Relaxed structures: MoRu5Si4

In MoRu5Si4, every Ru atom was replaced by Co, Pd or Ir. Each began in the structure of MoRu5Si4, and the atoms and the lattice relaxed within its symmetry.

MoRu5Si4 (P4/mmm), relaxed in PBEsol (our DFT code):
{"group": "P4/mmm", "cell": {"a": 2.884, "c": 15.253}, "sites": [["Mo", "1a", 0, 0, 0], ["Ru", "1d", 0.5, 0.5, 0.5], ["Ru", "2h", 0.5, 0.5, 0.1202], ["Ru", "2h", 0.5, 0.5, 0.3099], ["Si", "2g", 0, 0, 0.2099], ["Si", "2g", 0, 0, 0.4038]]}

MoRu5Si4 (P4/mmm), relaxed in MS-B86bl (VASP):
{"group": "P4/mmm", "cell": {"a": 2.889, "c": 15.309}, "sites": [["Mo", "1a", 0, 0, 0], ["Ru", "1d", 0.5, 0.5, 0.5], ["Ru", "2h", 0.5, 0.5, 0.1209], ["Ru", "2h", 0.5, 0.5, 0.3102], ["Si", "2g", 0, 0, 0.2105], ["Si", "2g", 0, 0, 0.4039]]}

MoRu5Si4 (P4/mmm), relaxed in HSE06 (our DFT code):
{"group": "P4/mmm", "cell": {"a": 2.871, "c": 15.278}, "sites": [["Mo", "1a", 0, 0, 0], ["Ru", "1d", 0.5, 0.5, 0.5], ["Ru", "2h", 0.5, 0.5, 0.1223], ["Ru", "2h", 0.5, 0.5, 0.3111], ["Si", "2g", 0, 0, 0.21], ["Si", "2g", 0, 0, 0.4038]]}

MoCo5Si4 (P4/mmm), spin-polarized, relaxed in r2SCAN (our DFT code) (doubtful):
{"group": "P4/mmm", "cell": {"a": 2.733, "c": 14.625}, "sites": [["Co", "1d", 0.5, 0.5, 0.5], ["Co", "2h", 0.5, 0.5, 0.1271], ["Co", "2h", 0.5, 0.5, 0.3122], ["Mo", "1a", 0, 0, 0], ["Si", "2g", 0, 0, 0.2109], ["Si", "2g", 0, 0, 0.4037]]}

MoCo5Si4 (P4/mmm), spin-polarized, relaxed in MS-B86bl (VASP) (doubtful):
{"group": "P4/mmm", "cell": {"a": 2.739, "c": 14.641}, "sites": [["Co", "1d", 0.5, 0.5, 0.5], ["Co", "2h", 0.5, 0.5, 0.1262], ["Co", "2h", 0.5, 0.5, 0.3114], ["Mo", "1a", 0, 0, 0], ["Si", "2g", 0, 0, 0.2105], ["Si", "2g", 0, 0, 0.4036]]}

MoPd5Si4 (P4/mmm), unstable to distortion according to a learned potential, relaxed in r2SCAN (our DFT code):
{"group": "P4/mmm", "cell": {"a": 2.91, "c": 16.638}, "sites": [["Mo", "1a", 0, 0, 0], ["Pd", "1d", 0.5, 0.5, 0.5], ["Pd", "2h", 0.5, 0.5, 0.1209], ["Pd", "2h", 0.5, 0.5, 0.3013], ["Si", "2g", 0, 0, 0.203], ["Si", "2g", 0, 0, 0.4006]]}

MoPd5Si4 (P4/mmm), unstable to distortion according to a learned potential, relaxed in MS-B86bl (VASP):
{"group": "P4/mmm", "cell": {"a": 2.922, "c": 16.395}, "sites": [["Mo", "1a", 0, 0, 0], ["Pd", "1d", 0.5, 0.5, 0.5], ["Pd", "2h", 0.5, 0.5, 0.1212], ["Pd", "2h", 0.5, 0.5, 0.3029], ["Si", "2g", 0, 0, 0.2037], ["Si", "2g", 0, 0, 0.401]]}

MoIr5Si4 (P4/mmm), unstable to distortion according to a learned potential, relaxed in r2SCAN (our DFT code):
{"group": "P4/mmm", "cell": {"a": 2.79, "c": 17.209}, "sites": [["Ir", "1d", 0.5, 0.5, 0.5], ["Ir", "2h", 0.5, 0.5, 0.1178], ["Ir", "2h", 0.5, 0.5, 0.3045], ["Mo", "1a", 0, 0, 0], ["Si", "2g", 0, 0, 0.2061], ["Si", "2g", 0, 0, 0.4016]]}

MoIr5Si4 (P4/mmm), unstable to distortion according to a learned potential, relaxed in MS-B86bl (VASP):
{"group": "P4/mmm", "cell": {"a": 2.785, "c": 17.174}, "sites": [["Ir", "1d", 0.5, 0.5, 0.5], ["Ir", "2h", 0.5, 0.5, 0.1164], ["Ir", "2h", 0.5, 0.5, 0.3045], ["Mo", "1a", 0, 0, 0], ["Si", "2g", 0, 0, 0.2061], ["Si", "2g", 0, 0, 0.4017]]}

MoIr5Si4 (P4/mmm), unstable to distortion according to a learned potential, relaxed in HSE06 (our DFT code):
{"group": "P4/mmm", "cell": {"a": 2.782, "c": 17.124}, "sites": [["Ir", "1d", 0.5, 0.5, 0.5], ["Ir", "2h", 0.5, 0.5, 0.1182], ["Ir", "2h", 0.5, 0.5, 0.3037], ["Mo", "1a", 0, 0, 0], ["Si", "2g", 0, 0, 0.2057], ["Si", "2g", 0, 0, 0.4014]]}

MoCo5Si4 (P4/mmm), held on the lattice of MoRu5Si4, spin-polarized, relaxed in PBEsol (our DFT code):
{"group": "P4/mmm", "cell": {"a": 2.884, "c": 15.253}, "sites": [["Co", "1d", 0.5, 0.5, 0.5], ["Co", "2h", 0.5, 0.5, 0.1273], ["Co", "2h", 0.5, 0.5, 0.3122], ["Mo", "1a", 0, 0, 0], ["Si", "2g", 0, 0, 0.2082], ["Si", "2g", 0, 0, 0.4029]]}

MoCo5Si4 (P4/mmm), held on the lattice of MoRu5Si4, spin-polarized, relaxed in r2SCAN (our DFT code):
{"group": "P4/mmm", "cell": {"a": 2.887, "c": 15.326}, "sites": [["Co", "1d", 0.5, 0.5, 0.5], ["Co", "2h", 0.5, 0.5, 0.127], ["Co", "2h", 0.5, 0.5, 0.3121], ["Mo", "1a", 0, 0, 0], ["Si", "2g", 0, 0, 0.209], ["Si", "2g", 0, 0, 0.4031]]}

MoCo5Si4 (P4/mmm), held on the lattice of MoRu5Si4, spin-polarized, relaxed in MS-B86bl (VASP):
{"group": "P4/mmm", "cell": {"a": 2.889, "c": 15.31}, "sites": [["Co", "1d", 0.5, 0.5, 0.5], ["Co", "2h", 0.5, 0.5, 0.1261], ["Co", "2h", 0.5, 0.5, 0.3114], ["Mo", "1a", 0, 0, 0], ["Si", "2g", 0, 0, 0.2086], ["Si", "2g", 0, 0, 0.403]]}
